Au3CuIn2 (P4mm)

The starting structure is that of In (I4/mmm), with 1/2 of the In replaced by Au and 1/6 of the In replaced by Cu in one ordered arrangement.

Structure relaxed by PBEsol in a DFT program. Relaxed separately: the machine-learned potential SevenNet-0.

Computing times, on virtual CPUs of a shared Intel Xeon (Granite Rapids) server
Method | k-points | One run
PBEsol | 10×10×4 | 2.5 min on 1 CPU
r2SCAN+D4 | 10×10×4 | 3 min on 1 CPU
SevenNet-0 | n/a | under 1 s on 1 CPU
One run is the wall time to compute the 6-atom cell from scratch, at fixed geometry with those k-points, plus any analysis of its bands, orbitals and charges, which differs between methods.

PBEsol: This metal's shear constants change too much with the k-mesh or smearing to give. The density of states is a broadened average over interpolated bands, and can be 20% or more from the value at the Fermi level itself.

{"space_group": "P4mm (No. 99)", "abc_angstrom": [3.521, 3.521, 8.571], "angles": [90, 90, 90], "sites": [["Cu", "1a", 0, 0, 0.6729], ["In", "1a", 0, 0, 0.9955], ["In", "1b", 0.5, 0.5, 0.504], ["Au", "1b", 0.5, 0.5, 0.1638], ["Au", "1a", 0, 0, 0.3457], ["Au", "1b", 0.5, 0.5, 0.8182]]}

Property | Method and value
Formation energy (eV/atom) | PBEsol gives −0.106, SevenNet-0 gives −0.115
Volume per atom (Å³) | PBEsol gives 17.71, SevenNet-0 gives 18.69
Bulk modulus (GPa) | PBEsol gives 114, SevenNet-0 gives 96
Density of states at E_F (states/eV per atom) | PBEsol gives 0.31
Highest phonon at Γ (cm⁻¹) | PBEsol gives 172, SevenNet-0 gives 148

It has no band gap in PBEsol.

At 0 K, PBEsol finds no imaginary vibration at the zone centre, though SevenNet-0 finds a vibration that is very soft or unstable.